Relaxed structures: InGa3Al2N6

One point defect at a time was put into InGa3Al2N6: In-on-Ga antisite (site 2 of 3); Li interstitial. The perfect cell has 36 atoms. Its lattice was held, and the atoms relaxed.

InGa3Al2N6 (P3m1), relaxed in PBEsol (VASP):
{"group": "P3m1", "cell": {"a": 3.21, "c": 15.738}, "sites": [["Al", "1b", "1/3", "2/3", 0.3311], ["Al", "1c", "2/3", "1/3", 0.4877], ["Ga", "1b", "1/3", "2/3", 0.0063], ["Ga", "1c", "2/3", "1/3", 0.1702], ["Ga", "1c", "2/3", "1/3", 0.8424], ["In", "1b", "1/3", "2/3", 0.6621], ["N", "1b", "1/3", "2/3", 0.2109], ["N", "1b", "1/3", "2/3", 0.5232], ["N", "1b", "1/3", "2/3", 0.8822], ["N", "1c", "2/3", "1/3", 0.0463], ["N", "1c", "2/3", "1/3", 0.3675], ["N", "1c", "2/3", "1/3", 0.7201]]}

A neutral In-on-Ga antisite (site 2 of 3) in InGa3Al2N6 (P3m1), 36-atom cell, relaxed in PBEsol (VASP):
{"group": "P31m", "cell": {"a": 5.56, "c": 15.738}, "sites": [["Al", "1a", 0, 0, 0.5124], ["Al", "2b", "1/3", "2/3", 0.5102], ["Al", "3c", 0, 0.6611, 0.6661], ["Ga", "1a", 0, 0, 0.1576], ["Ga", "2b", "1/3", "2/3", 0.1598], ["Ga", "2b", "1/3", "2/3", 0.8298], ["Ga", "3c", 0, 0.6633, 0.9966], ["In", "1a", 0, 0, 0.8285], ["In", "3c", 0, 0.6683, 0.338], ["N", "1a", 0, 0, 0.2795], ["N", "1a", 0, 0, 0.6331], ["N", "1a", 0, 0, 0.9633], ["N", "2b", "1/3", "2/3", 0.2814], ["N", "2b", "1/3", "2/3", 0.6291], ["N", "2b", "1/3", "2/3", 0.9543], ["N", "3c", 0, 0.6406, 0.7852], ["N", "3c", 0, 0.6643, 0.12], ["N", "3c", 0, 0.6678, 0.476]]}

A neutral Li interstitial in InGa3Al2N6 (P3m1), 36-atom cell, relaxed in PBEsol (VASP):
{"group": "P31m", "cell": {"a": 5.56, "c": 15.738}, "sites": [["Al", "3c", 0, 0.3337, 0.6699], ["Al", "3c", 0, 0.6668, 0.5165], ["Ga", "3c", 0, 0.3504, 0.9904], ["Ga", "3c", 0, 0.6507, 0.1643], ["Ga", "3c", 0, 0.6686, 0.8282], ["In", "3c", 0, 0.3314, 0.3438], ["Li", "1a", 0, 0, 0.0734], ["N", "3c", 0, 0.3256, 0.1167], ["N", "3c", 0, 0.3334, 0.4835], ["N", "3c", 0, 0.3346, 0.791], ["N", "3c", 0, 0.664, 0.283], ["N", "3c", 0, 0.6669, 0.637], ["N", "3c", 0, 0.6763, 0.9537]]}
